Relaxed structures: Sn2GeSe6

In Sn2GeSe6, one Sn atom in 8 was replaced by Nb, Sb or Bi. All runs used one cell of 36 atoms, in which the atoms and the lattice relaxed.

Sn2GeSe6 (P-3m1), relaxed in r2SCAN+D3(BJ) (VASP):
{"group": "P-3m1", "cell": {"a": 3.752, "c": 18.541}, "sites": [["Ge", "1a", 0, 0, 0], ["Se", "2d", "1/3", "2/3", 0.2433], ["Se", "2d", "1/3", "2/3", 0.5843], ["Se", "2d", "1/3", "2/3", 0.9218], ["Sn", "2c", 0, 0, 0.3295]]}

Nb substituting for Sn in Sn2GeSe6 (P-3m1), 1 in 8, relaxed in r2SCAN+D3(BJ) (VASP):
{"group": "P3m1", "cell": {"a": 7.496, "c": 18.482}, "sites": [["Ge", "1a", 0, 0, 0.9989], ["Ge", "3d", 0, 0.5, 0.9989], ["Nb", "1a", 0, 0, 0.6889], ["Se", "1b", "1/3", "2/3", 0.2432], ["Se", "1b", "1/3", "2/3", 0.5832], ["Se", "1b", "1/3", "2/3", 0.9204], ["Se", "1c", "2/3", "1/3", 0.0772], ["Se", "1c", "2/3", "1/3", 0.4165], ["Se", "1c", "2/3", "1/3", 0.7568], ["Se", "3d", 0.165, 0.33, 0.7572], ["Se", "3d", 0.1667, 0.3334, 0.4163], ["Se", "3d", 0.1668, 0.3336, 0.0772], ["Se", "3d", 0.3083, 0.1541, 0.5873], ["Se", "3d", 0.3334, 0.1667, 0.2431], ["Se", "3d", 0.3339, 0.167, 0.9201], ["Sn", "1a", 0, 0, 0.3295], ["Sn", "3d", 0.5001, 0.0001, 0.3296], ["Sn", "3d", 0.5039, 0.0077, 0.6654]]}

Nb substituting for Sn in Sn2GeSe6 (P-3m1), 1 in 8, relaxed in rev-vdW-DF2 (VASP):
{"group": "P3m1", "cell": {"a": 7.577, "c": 18.043}, "sites": [["Ge", "1a", 0, 0, 0.9988], ["Ge", "3d", 0.5001, 0.0003, 0.9991], ["Nb", "1a", 0, 0, 0.6908], ["Se", "1b", "1/3", "2/3", 0.2382], ["Se", "1b", "1/3", "2/3", 0.5806], ["Se", "1b", "1/3", "2/3", 0.9175], ["Se", "1c", "2/3", "1/3", 0.081], ["Se", "1c", "2/3", "1/3", 0.4187], ["Se", "1c", "2/3", "1/3", 0.7626], ["Se", "3d", 0.163, 0.326, 0.7615], ["Se", "3d", 0.1666, 0.3332, 0.0806], ["Se", "3d", 0.167, 0.334, 0.4186], ["Se", "3d", 0.3041, 0.152, 0.5854], ["Se", "3d", 0.333, 0.1665, 0.2382], ["Se", "3d", 0.3354, 0.1677, 0.9167], ["Sn", "1a", 0, 0, 0.3285], ["Sn", "3d", 0.5001, 0.0002, 0.3283], ["Sn", "3d", 0.5044, 0.0088, 0.6659]]}

Sb substituting for Sn in Sn2GeSe6 (P-3m1), 1 in 8, relaxed in r2SCAN+D3(BJ) (VASP):
{"group": "P3m1", "cell": {"a": 7.503, "c": 18.595}, "sites": [["Ge", "1a", 0, 0, 0.0003], ["Ge", "3d", 0.5002, 0.0004, 0.0003], ["Sb", "1a", 0, 0, 0.6703], ["Se", "1b", "1/3", "2/3", 0.2436], ["Se", "1b", "1/3", "2/3", 0.5845], ["Se", "1b", "1/3", "2/3", 0.9221], ["Se", "1c", "2/3", "1/3", 0.0782], ["Se", "1c", "2/3", "1/3", 0.4157], ["Se", "1c", "2/3", "1/3", 0.756], ["Se", "3d", 0.1666, 0.3332, 0.0782], ["Se", "3d", 0.1667, 0.3335, 0.4157], ["Se", "3d", 0.1687, 0.3375, 0.7575], ["Se", "3d", 0.3332, 0.1666, 0.2437], ["Se", "3d", 0.3332, 0.1666, 0.922], ["Se", "3d", 0.3378, 0.1689, 0.5829], ["Sn", "1a", 0, 0, 0.3296], ["Sn", "3d", 0.0001, 0.5001, 0.3294], ["Sn", "3d", 0.5, 0, 0.6703]]}

Sb substituting for Sn in Sn2GeSe6 (P-3m1), 1 in 8, relaxed in rev-vdW-DF2 (VASP):
{"group": "P3m1", "cell": {"a": 7.583, "c": 18.183}, "sites": [["Ge", "1a", 0, 0, 0.0002], ["Ge", "3d", 0.5004, 0.0009, 0], ["Sb", "1a", 0, 0, 0.6714], ["Se", "1b", "1/3", "2/3", 0.2392], ["Se", "1b", "1/3", "2/3", 0.5822], ["Se", "1b", "1/3", "2/3", 0.918], ["Se", "1c", "2/3", "1/3", 0.0814], ["Se", "1c", "2/3", "1/3", 0.4183], ["Se", "1c", "2/3", "1/3", 0.7607], ["Se", "3d", 0.1667, 0.3334, 0.4182], ["Se", "3d", 0.1668, 0.3336, 0.0812], ["Se", "3d", 0.1682, 0.3365, 0.7623], ["Se", "3d", 0.3333, 0.1667, 0.9185], ["Se", "3d", 0.3334, 0.1667, 0.2392], ["Se", "3d", 0.337, 0.1685, 0.5805], ["Sn", "1a", 0, 0, 0.3286], ["Sn", "3d", 0.0002, 0.5001, 0.3285], ["Sn", "3d", 0.5, 0.0001, 0.6715]]}

Bi substituting for Sn in Sn2GeSe6 (P-3m1), 1 in 8, relaxed in r2SCAN+D3(BJ) (VASP):
{"group": "P3m1", "cell": {"a": 7.532, "c": 18.578}, "sites": [["Bi", "1a", 0, 0, 0.6704], ["Ge", "1a", 0, 0, 0.0008], ["Ge", "3d", 0.5001, 0.0001, 0.001], ["Se", "1b", "1/3", "2/3", 0.2428], ["Se", "1b", "1/3", "2/3", 0.5844], ["Se", "1b", "1/3", "2/3", 0.9233], ["Se", "1c", "2/3", "1/3", 0.0787], ["Se", "1c", "2/3", "1/3", 0.4141], ["Se", "1c", "2/3", "1/3", 0.7566], ["Se", "3d", 0.1664, 0.3328, 0.0788], ["Se", "3d", 0.1667, 0.3334, 0.4146], ["Se", "3d", 0.1739, 0.3479, 0.7593], ["Se", "3d", 0.333, 0.1665, 0.9229], ["Se", "3d", 0.3331, 0.1665, 0.2428], ["Se", "3d", 0.3484, 0.1742, 0.5817], ["Sn", "1a", 0, 0, 0.3288], ["Sn", "3d", 0.0001, 0.5, 0.3285], ["Sn", "3d", 0.5, 0, 0.6705]]}

Bi substituting for Sn in Sn2GeSe6 (P-3m1), 1 in 8, relaxed in rev-vdW-DF2 (VASP):
{"group": "P3m1", "cell": {"a": 7.656, "c": 17.656}, "sites": [["Bi", "1a", 0, 0, 0.6727], ["Ge", "1a", 0, 0, 0.001], ["Ge", "3d", 0.5003, 0.0007, 0.0005], ["Se", "1b", "1/3", "2/3", 0.2342], ["Se", "1b", "1/3", "2/3", 0.5821], ["Se", "1b", "1/3", "2/3", 0.9175], ["Se", "1c", "2/3", "1/3", 0.0835], ["Se", "1c", "2/3", "1/3", 0.417], ["Se", "1c", "2/3", "1/3", 0.7659], ["Se", "3d", 0.1664, 0.3329, 0.4174], ["Se", "3d", 0.1665, 0.333, 0.0839], ["Se", "3d", 0.1735, 0.347, 0.7687], ["Se", "3d", 0.3322, 0.1661, 0.9174], ["Se", "3d", 0.3331, 0.1666, 0.2337], ["Se", "3d", 0.3497, 0.1749, 0.5788], ["Sn", "1a", 0, 0, 0.3257], ["Sn", "3d", 0.0001, 0.5, 0.6739], ["Sn", "3d", 0.0001, 0.5, 0.3258]]}
